Relaxed structures: PtBi2Se

One point defect at a time was put into PtBi2Se: Se vacancy; Bi vacancy. The perfect cell has 28 atoms. Its lattice was held, and the atoms relaxed.

A neutral Se vacancy in PtBi2Se (R-3m), 28-atom cell, relaxed in r2SCAN:
{"group": "R-3", "cell": {"a": 10.613, "c": 21.835}, "sites": [["Bi", "6c", 0, 0, 0.2391], ["Bi", "18f", 0.0467, 0.2381, 0.9031], ["Bi", "18f", 0.0488, 0.2361, 0.4241], ["Pt", "3b", 0, 0, 0.5], ["Pt", "18f", 0.0487, 0.2436, 0.1671], ["Se", "18f", 0.0431, 0.2335, 0.6672]]}

A neutral Se vacancy in PtBi2Se (R-3m), 28-atom cell, relaxed in PBEsol:
{"group": "R-3", "cell": {"a": 10.49, "c": 21.778}, "sites": [["Bi", "6c", 0, 0, 0.2616], ["Bi", "18f", 0.0458, 0.8095, 0.4048], ["Bi", "18f", 0.0493, 0.8134, 0.9234], ["Pt", "3a", 0, 0, 0], ["Pt", "18f", 0.0479, 0.8028, 0.667], ["Se", "18f", 0.0454, 0.8109, 0.1678]]}

A neutral Bi vacancy in PtBi2Se (R-3m), 28-atom cell, relaxed in r2SCAN:
{"group": "R3", "cell": {"a": 10.613, "c": 21.835}, "sites": [["Bi", "3a", 0, 0, 0.4043], ["Bi", "9b", 0.0455, 0.2365, 0.0704], ["Bi", "9b", 0.0481, 0.2423, 0.55], ["Bi", "9b", 0.1393, 0.7086, 0.4], ["Bi", "9b", 0.1415, 0.7186, 0.8837], ["Pt", "3a", 0, 0, 0.1444], ["Pt", "9b", 0.0472, 0.2386, 0.8071], ["Pt", "9b", 0.1399, 0.7117, 0.1435], ["Se", "3a", 0, 0, 0.6412], ["Se", "9b", 0.0473, 0.2377, 0.3098], ["Se", "9b", 0.1428, 0.7184, 0.6442]]}

A neutral Bi vacancy in PtBi2Se (R-3m), 28-atom cell, relaxed in PBEsol:
{"group": "R3", "cell": {"a": 10.49, "c": 21.778}, "sites": [["Bi", "3a", 0, 0, 0.4541], ["Bi", "9b", 0.0424, 0.805, 0.1255], ["Bi", "9b", 0.0536, 0.8074, 0.6397], ["Bi", "9b", 0.1387, 0.4223, 0.9733], ["Bi", "9b", 0.1388, 0.4295, 0.4525], ["Pt", "3a", 0, 0, 0.712], ["Pt", "9b", 0.0455, 0.8073, 0.3804], ["Pt", "9b", 0.1481, 0.4362, 0.716], ["Se", "3a", 0, 0, 0.2166], ["Se", "9b", 0.0494, 0.8118, 0.8798], ["Se", "9b", 0.1429, 0.4291, 0.2142]]}
